Relaxed structures: Zn4SSe3

In Zn4SSe3, every Zn atom was replaced by Cd or Hg. Each began in the structure of Zn4SSe3, and the atoms and the lattice relaxed within its symmetry.

Zn4SSe3 (P-4m2), relaxed in PBEsol (VASP):
{"group": "P-4m2", "cell": {"a": 3.941, "c": 11.119}, "sites": [["S", "1a", 0, 0, 0], ["Se", "1d", 0, 0, 0.5], ["Se", "2f", 0.5, 0.5, 0.2434], ["Zn", "2g", 0, 0.5, 0.3716], ["Zn", "2g", 0, 0.5, 0.885]]}

Cd4SSe3 (P-4m2), relaxed in PBEsol (VASP):
{"group": "P-4m2", "cell": {"a": 4.263, "c": 12.037}, "sites": [["Cd", "2g", 0, 0.5, 0.3717], ["Cd", "2g", 0, 0.5, 0.8844], ["S", "1a", 0, 0, 0], ["Se", "1d", 0, 0, 0.5], ["Se", "2f", 0.5, 0.5, 0.2436]]}
